Relaxed structures: Sr4RhAg2

Films of Sr4RhAg2 with (110) faces were cut to different thicknesses. Each has the bulk's composition, and bare surfaces. Indices refer to the conventional cell of the ordered crystal (C2/m). The in-plane lattice was held at the bulk's, and all atoms relaxed.

Sr4RhAg2 (C2/m), relaxed in PBEsol:
{"group": "C2/m", "cell": {"a": 15.695, "b": 4.553, "c": 6.461, "beta": 103.51}, "sites": [["Ag", "4i", 0.2324, 0, 0.3637], ["Rh", "2a", 0, 0, 0], ["Sr", "4i", 0.0794, 0.5, 0.2676], ["Sr", "4i", 0.1503, 0, 0.8152]]}

The (110) surface of Sr4RhAg2 (C2/m), 4.4 Å film, relaxed in r2SCAN:
7
Lattice="6.5909 0.0199 0 -1.8767 8.1054 0 0 0 16.7056" pbc="T T F"
Sr 0.004 1.29 5.77
Sr 3.309 3.362 8.307
Ag -0.073 4.112 8.344
Rh 0.004 1.381 8.353
Ag 4.796 6.776 8.362
Sr 1.413 7.526 8.399
Sr 0.004 1.473 10.935

The (110) surface of Sr4RhAg2 (C2/m), 4.4 Å film, relaxed in PBEsol:
7
Lattice="6.4622 0.0127 0 -1.8485 7.96 0 0 0 16.7056" pbc="T T F"
Sr 0.012 1.07 5.799
Sr 3.176 3.283 8.216
Ag -0.145 4.073 8.33
Rh 0.003 1.356 8.353
Ag 4.764 6.612 8.376
Sr 1.443 7.402 8.489
Sr -0.006 1.642 10.906

The (110) surface of Sr4RhAg2 (C2/m), 8.8 Å film, relaxed in r2SCAN:
14
Lattice="6.5909 0.0199 0 -1.8767 8.1054 0 0 0 21.1156" pbc="T T F"
Sr 3.54 7.879 6.719
Ag 1.275 4.35 7.596
Sr 4.614 3.565 7.678
Rh 0.26 1.732 8.156
Sr -0.024 7.268 9.011
Ag 3.064 5.915 9.286
Sr 1.375 3.279 10.511
Sr 5.228 0.885 10.604
Ag 1.663 6.354 11.83
Sr 4.751 5.002 12.105
Rh -0.247 2.412 12.959
Sr 1.99 0.599 13.438
Ag 3.452 7.919 13.52
Sr 1.187 4.39 14.396

The (110) surface of Sr4RhAg2 (C2/m), 8.8 Å film, relaxed in PBEsol:
14
Lattice="6.4622 0.0127 0 -1.8485 7.96 0 0 0 21.1156" pbc="T T F"
Sr 3.426 7.72 6.764
Ag 1.259 4.268 7.637
Sr 4.522 3.497 7.697
Rh 0.266 1.693 8.185
Sr -0.053 7.111 9.041
Ag 3.009 5.812 9.307
Sr 1.372 3.2 10.524
Sr 5.098 0.881 10.592
Ag 1.612 6.229 11.809
Sr 4.675 4.93 12.075
Rh -0.258 2.376 12.931
Sr 1.948 0.584 13.419
Ag 3.363 7.773 13.479
Sr 1.196 4.321 14.351

The (110) surface of Sr4RhAg2 (C2/m), 13.2 Å film, relaxed in r2SCAN:
21
Lattice="6.5909 0.0199 0 -1.8767 8.1054 0 0 0 25.5257" pbc="T T F"
Sr 3.567 7.896 6.692
Ag 1.347 4.356 7.519
Sr 4.703 3.588 7.65
Rh 0.273 1.729 8.164
Sr 0.024 7.323 8.94
Ag 3.105 5.95 9.245
Sr 1.55 3.269 10.404
Sr 5.28 0.88 10.798
Ag 1.568 6.299 11.706
Sr 4.835 5.044 12.043
Rh 0.008 2.763 12.763
Sr 1.772 0.501 13.483
Ag 3.163 7.351 13.82
Sr 1.328 4.665 14.727
Sr 5.058 2.277 15.122
Ag 1.626 7.7 16.281
Sr 4.707 6.327 16.586
Rh -0.256 3.797 17.362
Sr 1.905 1.957 17.876
Ag 5.261 1.189 18.006
Sr 1.164 5.754 18.834

The (110) surface of Sr4RhAg2 (C2/m), 13.2 Å film, relaxed in PBEsol:
21
Lattice="6.4622 0.0127 0 -1.8485 7.96 0 0 0 25.5257" pbc="T T F"
Sr 3.451 7.73 6.762
Ag 1.329 4.262 7.581
Sr 4.607 3.514 7.707
Rh 0.277 1.681 8.218
Sr -0.003 7.148 9.002
Ag 3.047 5.844 9.291
Sr 1.55 3.181 10.433
Sr 5.159 0.859 10.809
Ag 1.525 6.147 11.731
Sr 4.743 4.964 12.046
Rh 0.005 2.712 12.763
Sr 1.729 0.474 13.479
Ag 3.099 7.25 13.795
Sr 1.314 4.578 14.717
Sr 4.922 2.256 15.092
Ag 1.577 7.553 16.235
Sr 4.628 6.249 16.524
Rh -0.266 3.744 17.308
Sr 1.866 1.923 17.819
Ag 5.143 1.175 17.945
Sr 1.173 5.667 18.764
